Relaxed structures: CdZn4Se5

In CdZn4Se5, a fraction x of the Cd atoms was replaced by Mg. Every composition used one cell of 20 atoms with 2 of these sites, and the atoms and the lattice relaxed.

CdZn4Se5 (Cm), relaxed in PBEsol (Quantum ESPRESSO):
{"group": "Cm", "cell": {"a": 6.984, "b": 4.042, "c": 16.742, "beta": 97.94}, "sites": [["Cd", "2a", 0.4987, 0.5, 0.9964], ["Se", "2a", 0.0483, 0.5, 0.6445], ["Se", "2a", 0.1501, 0, 0.4503], ["Se", "2a", 0.252, 0.5, 0.2561], ["Se", "2a", 0.3544, 0, 0.0629], ["Se", "2a", 0.4464, 0.5, 0.8388], ["Zn", "2a", 0.0972, 0.5, 0.7914], ["Zn", "2a", 0.1991, 0, 0.5973], ["Zn", "2a", 0.3009, 0.5, 0.403], ["Zn", "2a", 0.403, 0, 0.2092]]}

MgCdZn8Se10 (Pm), relaxed in r2SCAN+rVV10 (VASP):
{"group": "Pm", "cell": {"a": 6.978, "b": 4.043, "c": 16.718, "beta": 97.91}, "sites": [["Cd", "1b", 0.4988, 0.5, 0.0026], ["Mg", "1a", 0.0019, 0, 0.0012], ["Se", "1a", 0.0512, 0, 0.1564], ["Se", "1a", 0.2483, 0, 0.7458], ["Se", "1a", 0.4513, 0, 0.3557], ["Se", "1a", 0.6549, 0, 0.9389], ["Se", "1a", 0.8513, 0, 0.5491], ["Se", "1b", 0.1371, 0.5, 0.9407], ["Se", "1b", 0.3508, 0.5, 0.5507], ["Se", "1b", 0.5515, 0.5, 0.1614], ["Se", "1b", 0.7485, 0.5, 0.7443], ["Se", "1b", 0.9525, 0.5, 0.3537], ["Zn", "1a", 0.2003, 0, 0.5981], ["Zn", "1a", 0.3997, 0, 0.2085], ["Zn", "1a", 0.5982, 0, 0.792], ["Zn", "1a", 0.8022, 0, 0.4014], ["Zn", "1b", 0.0974, 0.5, 0.7931], ["Zn", "1b", 0.301, 0.5, 0.4035], ["Zn", "1b", 0.7012, 0.5, 0.5969], ["Zn", "1b", 0.902, 0.5, 0.2059]]}

MgZn4Se5 (Cm), relaxed in PBEsol (Quantum ESPRESSO):
{"group": "Cm", "cell": {"a": 6.951, "b": 4.022, "c": 16.62, "beta": 97.96}, "sites": [["Mg", "2a", 0.4995, 0.5, 0.9992], ["Se", "2a", 0.0489, 0.5, 0.6461], ["Se", "2a", 0.15, 0, 0.4501], ["Se", "2a", 0.2515, 0.5, 0.2539], ["Se", "2a", 0.3527, 0, 0.0578], ["Se", "2a", 0.4476, 0.5, 0.8429], ["Zn", "2a", 0.0979, 0.5, 0.794], ["Zn", "2a", 0.1994, 0, 0.5982], ["Zn", "2a", 0.3005, 0.5, 0.4021], ["Zn", "2a", 0.402, 0, 0.2057]]}
